Relaxed structures: TaSn3S2Se6

Sheets with different numbers of (100) layers were taken from layered TaSn3S2Se6, stacked as in the bulk. Indices refer to the conventional cell of the ordered crystal (P2/m). Each sheet stands free in vacuum, and its atoms and in-plane lattice relaxed.

TaSn3S2Se6 (P2/m), relaxed in rVV10:
{"group": "P2/m", "cell": {"a": 6.025, "b": 3.777, "c": 13.619, "beta": 90.08}, "sites": [["S", "2n", 0.2487, 0.5, 0.8365], ["Se", "2m", 0.2561, 0, 0.5782], ["Se", "2m", 0.2715, 0, 0.0821], ["Se", "2n", 0.2555, 0.5, 0.3465], ["Sn", "1b", 0, 0.5, 0], ["Sn", "2m", 0.008, 0, 0.7545], ["Ta", "1f", 0, 0.5, 0.5]]}

TaSn3S2Se6 (P2/m), relaxed in r2SCAN+D3(BJ)+SOC:
{"group": "P2/m", "cell": {"a": 6.12, "b": 3.692, "c": 13.275, "beta": 90.02}, "sites": [["S", "2n", 0.2375, 0.5, 0.8363], ["Se", "2m", 0.2484, 0, 0.5803], ["Se", "2m", 0.2614, 0, 0.0816], ["Se", "2n", 0.2475, 0.5, 0.3438], ["Sn", "1b", 0, 0.5, 0], ["Sn", "2m", 0.0049, 0, 0.7544], ["Ta", "1f", 0, 0.5, 0.5]]}

A sheet of TaSn3S2Se6 (P2/m), 1 layer, relaxed in r2SCAN+D3(BJ):
12
Lattice="13.2573 0 0 0 3.6927 0 0 0 16.2719" pbc="T T F"
Se 1.058 0 6.515
Se 7.71 0 6.624
Se 4.568 1.846 6.595
S 11.082 1.846 6.709
Sn 3.254 0 8.13
Sn 10.004 0 8.142
Sn 0 1.846 8.136
Ta 6.629 1.846 8.136
Se 5.547 0 9.648
S 2.175 1.846 9.563
Se 8.689 1.846 9.676
Se 12.199 0 9.757

A sheet of TaSn3S2Se6 (P2/m), 1 layer, relaxed in rVV10:
12
Lattice="13.5391 0 0 0 3.766 0 0 0 16.2719" pbc="T T F"
Se 1.08 0 6.478
Se 7.846 0 6.598
Se 4.7 1.883 6.567
S 11.324 1.883 6.67
Sn 3.319 0 8.143
Sn 10.221 0 8.129
Sn 0 1.883 8.136
Ta 6.77 1.883 8.136
S 2.215 1.883 9.602
Se 5.693 0 9.673
Se 8.839 1.883 9.705
Se 12.459 0 9.794

A sheet of TaSn3S2Se6 (P2/m), 1 layer, relaxed in r2SCAN+D3(BJ)+SOC:
12
Lattice="13.2568 0 0 0 3.6937 0 0 0 16.2719" pbc="T T F"
Se 1.058 0 6.515
Se 7.709 0 6.624
Se 4.568 1.847 6.596
S 11.082 1.847 6.709
Sn 3.253 0 8.13
Sn 10.004 0 8.142
Sn 0 1.847 8.136
Ta 6.628 1.847 8.136
Se 5.548 0 9.648
S 2.175 1.847 9.563
Se 8.688 1.847 9.676
Se 12.199 0 9.756

A sheet of TaSn3S2Se6 (P2/m), 2 layers, relaxed in r2SCAN+D3(BJ):
24
Lattice="13.2619 0 0 0 3.693 0 0 0 22.3066" pbc="T T F"
Se 1.1 0 6.418
Se 7.678 0 6.623
Se 4.632 1.846 6.575
S 11.119 1.846 6.582
Sn 3.278 0 8.039
Sn 10.032 0 7.998
Sn 0.027 1.846 8.035
Ta 6.673 1.846 8.217
S 2.194 1.846 9.478
Se 12.216 0 9.636
Se 8.769 1.846 9.616
Se 5.54 0 9.657
Se 1.053 0 12.67
Se 7.728 0 12.65
Se 4.499 1.846 12.691
S 11.075 1.846 12.828
Ta 6.596 1.846 14.089
Sn 3.237 0 14.309
Sn 9.99 0 14.268
Sn 13.241 1.846 14.272
Se 5.59 0 15.683
S 2.149 1.846 15.724
Se 8.636 1.846 15.731
Se 12.169 0 15.889

A sheet of TaSn3S2Se6 (P2/m), 2 layers, relaxed in rVV10:
24
Lattice="13.5465 0 0 0 3.7744 0 0 0 22.3066" pbc="T T F"
Se 1.114 0 6.368
S 11.384 1.887 6.499
Se 4.8 1.887 6.581
Se 7.75 0 6.666
Sn 10.245 0 7.903
Sn 3.335 0 8.009
Sn 0.027 1.887 8.039
Ta 6.82 1.887 8.362
S 2.239 1.887 9.505
Se 5.641 0 9.745
Se 12.456 0 9.658
Se 8.953 1.887 9.659
Se 1.097 0 12.649
Se 7.912 0 12.561
Se 4.601 1.887 12.648
S 11.314 1.887 12.802
Ta 6.733 1.887 13.945
Sn 10.218 0 14.298
Sn 13.526 1.887 14.268
Sn 3.308 0 14.404
Se 5.803 0 15.641
Se 8.753 1.887 15.725
S 2.169 1.887 15.807
Se 12.439 0 15.938

A sheet of TaSn3S2Se6 (P2/m), 2 layers, relaxed in r2SCAN+D3(BJ)+SOC:
24
Lattice="13.2617 0 0 0 3.6938 0 0 0 22.3066" pbc="T T F"
Se 1.097 0 6.42
Se 7.676 0 6.624
Se 4.63 1.847 6.577
S 11.117 1.847 6.584
Sn 3.275 0 8.041
Sn 10.03 0 7.999
Sn 0.025 1.847 8.036
Ta 6.671 1.847 8.217
S 2.192 1.847 9.48
Se 12.213 0 9.638
Se 8.767 1.847 9.616
Se 5.539 0 9.656
Se 1.055 0 12.668
Se 7.729 0 12.65
Se 4.501 1.847 12.69
S 11.077 1.847 12.826
Ta 6.597 1.847 14.09
Sn 3.238 0 14.308
Sn 9.993 0 14.266
Sn 13.244 1.847 14.27
Se 5.593 0 15.683
S 2.151 1.847 15.723
Se 8.638 1.847 15.729
Se 12.171 0 15.887
